Relaxed structures: La5NS4

Films of La5NS4 were cut with (100) or (110) faces. Each has the bulk's composition, and bare surfaces. Indices refer to the conventional cell of the ordered crystal (I4/mmm). On the cubic axes of the simpler crystal in which N and S aren't told apart, (100) is of the type {110} and (110) is of the type {100}. The in-plane lattice was held at the bulk's, and all atoms relaxed.

The (100) surface of La5NS4 (I4/mmm), 8.1 Å film, relaxed in r2SCAN:
40
Lattice="28.8084 0 0 0 4.1093 0 0 0 19.0788" pbc="T T F"
S 11.483 2.055 6.231
S 17.325 2.055 6.231
S 5.731 2.055 6.441
S 23.077 2.055 6.441
La 8.589 2.055 6.539
La 20.22 2.055 6.539
La 14.404 2.055 6.631
La 2.099 2.055 6.68
La 26.709 2.055 6.68
N 0 2.055 7.426
N 14.404 0 7.968
La 11.677 0 8.284
La 17.132 0 8.284
La 5.717 0 8.463
S 8.687 0 8.486
S 20.122 0 8.486
La 23.091 0 8.463
S 2.821 0 8.628
S 25.988 0 8.628
La 0 0 9.023
La 14.404 2.055 10.056
S 11.584 2.055 10.451
S 17.225 2.055 10.451
S 5.718 2.055 10.592
La 8.687 2.055 10.616
La 20.122 2.055 10.616
S 23.091 2.055 10.592
La 2.727 2.055 10.794
La 26.081 2.055 10.794
N 0 2.055 11.111
N 14.404 0 11.653
La 0 0 12.448
La 12.305 0 12.399
La 16.503 0 12.399
La 5.816 0 12.54
La 22.993 0 12.54
S 8.673 0 12.638
S 20.136 0 12.638
S 2.921 0 12.847
S 25.888 0 12.847

The (100) surface of La5NS4 (I4/mmm), 8.1 Å film, relaxed in PBEsol:
40
Lattice="28.4082 0 0 0 4.0525 0 0 0 19.0788" pbc="T T F"
S 11.309 2.026 6.25
S 17.099 2.026 6.25
S 5.611 2.026 6.481
S 22.797 2.026 6.481
La 8.444 2.026 6.584
La 14.204 2.026 6.632
La 19.964 2.026 6.584
La 2.132 2.026 6.78
La 26.276 2.026 6.78
N 0 2.026 7.451
N 14.204 0 7.964
La 11.495 0 8.285
La 16.913 0 8.285
La 5.636 0 8.501
S 8.557 0 8.481
S 19.851 0 8.481
La 22.772 0 8.501
S 2.784 0 8.674
S 25.624 0 8.674
La 0 0 9.047
La 14.204 2.026 10.032
S 11.42 2.026 10.405
S 16.988 2.026 10.405
S 5.647 2.026 10.597
La 8.568 2.026 10.578
La 19.84 2.026 10.578
S 22.761 2.026 10.597
La 2.709 2.026 10.794
La 25.7 2.026 10.794
N 0 2.026 11.115
N 14.204 0 11.628
La 12.072 0 12.299
La 16.336 0 12.299
La 0 0 12.447
La 5.76 0 12.495
La 22.648 0 12.495
S 8.593 0 12.598
S 19.815 0 12.598
S 2.895 0 12.829
S 25.513 0 12.829
